Relaxed structures: C8H4As2

Hydrostatic pressure was applied to C8H4As2. The atoms and the lattice relaxed at each pressure.

C8H4As2 (P21/c), relaxed in HSE06+D3 (VASP):
{"group": "P2_1/c", "cell": {"a": 4.37, "b": 8.204, "c": 12.558, "beta": 102.9}, "sites": [["As", "4e", 0.4196, 0.0306, 0.1438], ["C", "4e", 0.034, 0.5435, 0.8962], ["C", "4e", 0.1269, 0.148, 0.5462], ["C", "4e", 0.1577, 0.1015, 0.4413], ["C", "4e", 0.2584, 0.2049, 0.0932], ["H", "4e", 0.0622, 0.5794, 0.8161], ["H", "4e", 0.2838, 0.18, 0.3965]]}

C8H4As2 (P21/c), relaxed in optB88-vdW (VASP):
{"group": "P2_1/c", "cell": {"a": 4.175, "b": 8.167, "c": 12.315, "beta": 103.15}, "sites": [["As", "4e", 0.4289, 0.0197, 0.1446], ["C", "4e", 0.0402, 0.5452, 0.8943], ["C", "4e", 0.1261, 0.1521, 0.5462], ["C", "4e", 0.1621, 0.1035, 0.439], ["C", "4e", 0.2584, 0.1989, 0.0937], ["H", "4e", 0.0744, 0.583, 0.8129], ["H", "4e", 0.2928, 0.1833, 0.3927]]}

C8H4As2 (P21/c), relaxed in r2SCAN+D4 (VASP):
{"group": "P2_1/c", "cell": {"a": 4.212, "b": 8.164, "c": 12.286, "beta": 103.22}, "sites": [["As", "4e", 0.4258, 0.0234, 0.1445], ["C", "4e", 0.0388, 0.5454, 0.8944], ["C", "4e", 0.1269, 0.1509, 0.5462], ["C", "4e", 0.1619, 0.1023, 0.4391], ["C", "4e", 0.2594, 0.2006, 0.0934], ["H", "4e", 0.071, 0.5834, 0.8132], ["H", "4e", 0.2918, 0.1812, 0.3931]]}

C8H4As2 (P21/c), at 2 GPa, relaxed in HSE06+D3 (VASP):
{"group": "P2_1/c", "cell": {"a": 3.997, "b": 8.034, "c": 11.653, "beta": 103.58}, "sites": [["As", "4e", 0.4326, 0.011, 0.143], ["C", "4e", 0.0413, 0.548, 0.8899], ["C", "4e", 0.1225, 0.1556, 0.5457], ["C", "4e", 0.1597, 0.1049, 0.4339], ["C", "4e", 0.2567, 0.1916, 0.094], ["H", "4e", 0.0783, 0.5889, 0.8054], ["H", "4e", 0.2894, 0.1852, 0.3837]]}

C8H4As2 (P21/c), at 2 GPa, relaxed in rVV10 (our DFT code):
{"group": "P2_1/c", "cell": {"a": 3.911, "b": 8.062, "c": 11.583, "beta": 103.36}, "sites": [["As", "4e", 0.443, 0.0069, 0.1425], ["C", "4e", 0.0456, 0.5475, 0.8886], ["C", "4e", 0.1207, 0.1577, 0.5462], ["C", "4e", 0.1608, 0.107, 0.4327], ["C", "4e", 0.255, 0.1899, 0.0953], ["H", "4e", 0.087, 0.5882, 0.8033], ["H", "4e", 0.2921, 0.1883, 0.3815]]}

C8H4As2 (P21/c), at 2 GPa, relaxed in r2SCAN+D3(BJ) (our DFT code):
{"group": "P2_1/c", "cell": {"a": 3.909, "b": 8.02, "c": 11.648, "beta": 103.66}, "sites": [["As", "4e", 0.4346, 0.009, 0.1439], ["C", "4e", 0.0445, 0.5481, 0.8899], ["C", "4e", 0.1217, 0.157, 0.5454], ["C", "4e", 0.1609, 0.1061, 0.4334], ["C", "4e", 0.2562, 0.1903, 0.094], ["H", "4e", 0.084, 0.5895, 0.8058], ["H", "4e", 0.2924, 0.187, 0.3831]]}

C8H4As2 (P21/c), at 4 GPa, relaxed in HSE06+D3 (VASP):
{"group": "P2_1/c", "cell": {"a": 3.804, "b": 7.994, "c": 11.181, "beta": 103.6}, "sites": [["As", "4e", 0.4488, 0.0062, 0.1408], ["C", "4e", 0.0504, 0.55, 0.8869], ["C", "4e", 0.1177, 0.1586, 0.5453], ["C", "4e", 0.1621, 0.1063, 0.4299], ["C", "4e", 0.2548, 0.1876, 0.0948], ["H", "4e", 0.0968, 0.5935, 0.8004], ["H", "4e", 0.2957, 0.1867, 0.3766]]}

C8H4As2 (P21/c), at 4 GPa, relaxed in r2SCAN+D3(BJ) (our DFT code):
{"group": "P2_1/c", "cell": {"a": 3.759, "b": 7.985, "c": 11.176, "beta": 103.81}, "sites": [["As", "4e", 0.4498, 0.0045, 0.1412], ["C", "4e", 0.0522, 0.5502, 0.8869], ["C", "4e", 0.1157, 0.1599, 0.5448], ["C", "4e", 0.1625, 0.1069, 0.4294], ["C", "4e", 0.252, 0.1865, 0.0951], ["H", "4e", 0.101, 0.5947, 0.801], ["H", "4e", 0.2969, 0.1876, 0.3761]]}

C8H4As2 (P21/c), at 4 GPa, relaxed in rVV10 (VASP):
{"group": "P2_1/c", "cell": {"a": 3.763, "b": 8.027, "c": 11.129, "beta": 103.46}, "sites": [["As", "4e", 0.4649, 0.0036, 0.1406], ["C", "4e", 0.0576, 0.5498, 0.8862], ["C", "4e", 0.1121, 0.1609, 0.5455], ["C", "4e", 0.1632, 0.108, 0.429], ["C", "4e", 0.2473, 0.1857, 0.0967], ["H", "4e", 0.1119, 0.5939, 0.7999], ["H", "4e", 0.298, 0.1891, 0.375]]}

C8H4As2 (P21/c), at 4 GPa, relaxed in optB88-vdW (VASP):
{"group": "P2_1/c", "cell": {"a": 3.736, "b": 8.065, "c": 11.034, "beta": 103.33}, "sites": [["As", "4e", 0.4749, 0.0086, 0.1381], ["C", "4e", 0.0636, 0.55, 0.8862], ["C", "4e", 0.1081, 0.1604, 0.5454], ["C", "4e", 0.1649, 0.1075, 0.4289], ["C", "4e", 0.2431, 0.187, 0.0967], ["H", "4e", 0.1235, 0.5944, 0.8], ["H", "4e", 0.303, 0.1885, 0.3752]]}

C8H4As2 (P21/c), at 4 GPa, relaxed in r2SCAN+D4 (VASP):
{"group": "P2_1/c", "cell": {"a": 3.759, "b": 8.013, "c": 11.094, "beta": 103.68}, "sites": [["As", "4e", 0.4539, 0.0054, 0.1397], ["C", "4e", 0.0538, 0.5507, 0.8863], ["C", "4e", 0.116, 0.1594, 0.5449], ["C", "4e", 0.1639, 0.1062, 0.4287], ["C", "4e", 0.2528, 0.1874, 0.0951], ["H", "4e", 0.1035, 0.5957, 0.7999], ["H", "4e", 0.2994, 0.1861, 0.3749]]}
